Relaxed structures: SrO

In SrO, a fraction x of the Sr atoms was replaced by Ca. Every composition used one cell of 8 atoms with 4 of these sites, and the atoms and the lattice relaxed.

SrO (Fm-3m), relaxed in PBEsol (VASP):
{"group": "Fm-3m", "cell": {"a": 5.134}, "sites": [["O", "4a", 0, 0, 0], ["Sr", "4b", 0, 0, 0.5]]}

SrCaO2 (P4/mmm), relaxed in PBEsol (VASP):
{"group": "P4/mmm", "cell": {"a": 3.519, "c": 4.971}, "sites": [["Ca", "1b", 0, 0, 0.5], ["O", "1a", 0, 0, 0], ["O", "1d", 0.5, 0.5, 0.5], ["Sr", "1c", 0.5, 0.5, 0]]}

SrCaO2 (P4/mmm), relaxed in LDA (SIESTA):
{"group": "P4/mmm", "cell": {"a": 3.478, "c": 4.913}, "sites": [["Ca", "1b", 0, 0, 0.5], ["O", "1a", 0, 0, 0], ["O", "1d", 0.5, 0.5, 0.5], ["Sr", "1c", 0.5, 0.5, 0]]}

SrCa3O4 (Pm-3m), relaxed in PBEsol (VASP):
{"group": "Pm-3m", "cell": {"a": 4.881}, "sites": [["Ca", "3c", 0, 0.5, 0.5], ["O", "1b", 0.5, 0.5, 0.5], ["O", "3d", 0, 0, 0.5], ["Sr", "1a", 0, 0, 0]]}

CaO (Fm-3m), relaxed in PBEsol (VASP):
{"group": "Fm-3m", "cell": {"a": 4.776}, "sites": [["Ca", "4b", 0, 0, 0.5], ["O", "4a", 0, 0, 0]]}
